Crystal record: Mg6LaTi (P4/mmm)

Mg6LaTi was derived from Mg6LaSc (P4/mmm) by replacing Sc by Ti.

Structure relaxed by r2SCAN in our DFT code. Also run on that structure: the hybrid HSE06 (our DFT code). Relaxed separately: PBEsol (our DFT code).

Computing times, on virtual CPUs of a shared AMD EPYC server
Method | k-points | One run
r2SCAN (our DFT code) | 7×7×5 | 76 s on 1 CPU
PBEsol (our DFT code) | 7×7×5 | 40 s on 1 CPU
TPSS (VASP) | 7×7×5 | not given
HSE06 (our DFT code) | 6×6×4 | 64 s on 6 CPUs
HISS (our DFT code) | 6×6×4 | 80 s on 6 CPUs
One run is the wall time to compute the 8-atom cell from scratch, at fixed geometry with those k-points, plus any analysis of its bands, orbitals and charges, which differs between methods.

r2SCAN tends to overstate a metal's moments. HSE06 tends to make a metal's bands too wide and its moments too large, so a GGA is often nearer to measurement. The density of states is a broadened average over interpolated bands, and can be 20% or more from the value at the Fermi level itself. Bulk Mg6LaTi was computed with parallel spins. At its relaxed geometry under PBEsol, the lower of two antiparallel starts ends about 35 meV per magnetic atom lower, so the moment, gap and stability given are not the ground state's. That test may not hold for r2SCAN, which finds much larger moments.

data_Mg6LaTi
_symmetry_space_group_name_H-M 'P4/mmm'
_symmetry_Int_Tables_number 123
_cell_length_a 5.122
_cell_length_b 5.122
_cell_length_c 7.249
_cell_angle_alpha 90
_cell_angle_beta 90
_cell_angle_gamma 90
loop_
_atom_site_label
_atom_site_fract_x
_atom_site_fract_y
_atom_site_fract_z
Mg1 0 0 0.5
Mg2 0.5 0.5 0
Mg3 0 0.5 0.2798
Ti1 0.5 0.5 0.5
La1 0 0 0

At 0 K, PBEsol finds no imaginary vibration at the zone centre, though the machine-learned potential PET-OMat-S finds a vibration that is very soft or unstable. In r2SCAN it is unstable against its elements.

Formation energy (eV/atom): r2SCAN gives 0.035, PBEsol gives 0.074
Spin moment per atom (μB): r2SCAN gives 0.17, HSE06 gives 0.14, PBEsol gives 0.11
Volume per atom (Å³): r2SCAN gives 23.78, PBEsol gives 23.01
Bulk modulus (GPa): PBEsol gives 41
Density of states at E_F (states/eV per atom): r2SCAN gives 0.46, HSE06 gives 0.37, PBEsol gives 0.69
Shear modulus (GPa): PBEsol gives 28

It has no band gap in r2SCAN. It has none in HSE06 or HISS either.